Relaxed structures: Sc2O3

Films of Sc2O3 with (100) faces were cut to different thicknesses. Each has the bulk's composition, and bare surfaces. The in-plane lattice was held at the bulk's, and all atoms relaxed.

The (100) surface of Sc2O3 (C2/m), 4.3 Å film, relaxed in PBEsol (Quantum ESPRESSO):
10
Lattice="3.1786 0 0 0 7.9611 0 0 0 16.1956" pbc="T T F"
O 0 2.062 6.357
Sc 1.589 3.282 6.807
O 0 7.31 7.063
Sc 1.589 0.488 7.388
O 0 4.447 7.598
O 1.589 2.303 8.598
Sc 0 6.263 8.807
O 1.589 7.401 9.132
Sc 0 3.468 9.389
O 1.589 4.689 9.839

The (100) surface of Sc2O3 (C2/m), 10.8 Å film, relaxed in PBEsol (Quantum ESPRESSO):
25
Lattice="3.1786 0 0 0 7.9611 0 0 0 22.6624" pbc="T T F"
O 0 1.951 6.449
Sc 1.589 3.277 6.946
O 0 7.229 6.991
Sc 1.589 0.457 7.23
O 0 4.41 7.568
O 1.589 2.29 8.691
Sc 0 6.129 8.719
O 1.589 7.427 9.037
Sc 0 3.248 9.673
O 1.589 4.816 9.707
Sc 1.589 0.291 10.914
O 0 1.576 10.92
O 0 6.75 11.331
O 0 3.963 11.742
Sc 1.589 5.249 11.748
O 1.589 0.724 12.956
Sc 0 2.292 12.989
O 1.589 6.074 13.625
Sc 0 7.371 13.943
O 1.589 3.25 13.971
O 0 1.13 15.094
Sc 1.589 5.083 15.433
Sc 1.589 2.262 15.716
O 0 6.272 15.671
O 0 3.589 16.214

The (100) surface of Sc2O3 (C2/m), 17.2 Å film, relaxed in PBEsol (Quantum ESPRESSO):
40
Lattice="3.1786 0 0 0 7.9611 0 0 0 29.1291" pbc="T T F"
O 0 1.949 6.465
Sc 1.589 3.28 6.961
O 0 7.234 6.989
Sc 1.589 0.463 7.235
O 0 4.419 7.552
O 1.589 2.289 8.709
Sc 0 6.131 8.701
O 1.589 7.425 9.04
Sc 0 3.248 9.697
O 1.589 4.82 9.692
Sc 1.589 0.338 10.903
O 0 1.602 10.942
O 0 6.786 11.369
Sc 1.589 5.257 11.722
O 0 3.978 11.762
O 1.589 0.708 12.952
Sc 0 2.324 13.103
O 1.589 6.045 13.583
Sc 0 7.37 13.792
O 1.589 3.222 14.052
O 0 1.106 15.077
Sc 1.589 4.92 15.337
O 0 6.245 15.546
Sc 1.589 2.005 16.026
O 0 3.621 16.178
O 1.589 0.351 17.367
Sc 0 7.033 17.407
O 1.589 5.504 17.76
O 1.589 2.727 18.187
Sc 0 3.991 18.226
Sc 1.589 1.081 19.432
O 0 7.47 19.437
O 0 4.865 20.089
O 0 2.039 20.42
Sc 1.589 6.159 20.428
O 1.589 7.871 21.577
Sc 0 3.866 21.894
O 1.589 5.056 22.141
Sc 0 1.049 22.168
O 1.589 2.38 22.664
